Relaxed structures: Mn2TeSe

In Mn2TeSe, every Mn atom was replaced by Fe or Zn. Each began in the structure of Mn2TeSe, and the atoms and the lattice relaxed within its symmetry.

Zn2TeSe (R-3m), held on the lattice of Mn2TeSe, relaxed in PBEsol (VASP):
{"group": "R-3m", "cell": {"a": 3.857, "c": 18.965}, "sites": [["Se", "3a", 0, 0, 0], ["Te", "3b", 0, 0, 0.5], ["Zn", "6c", 0, 0, 0.2569]]}
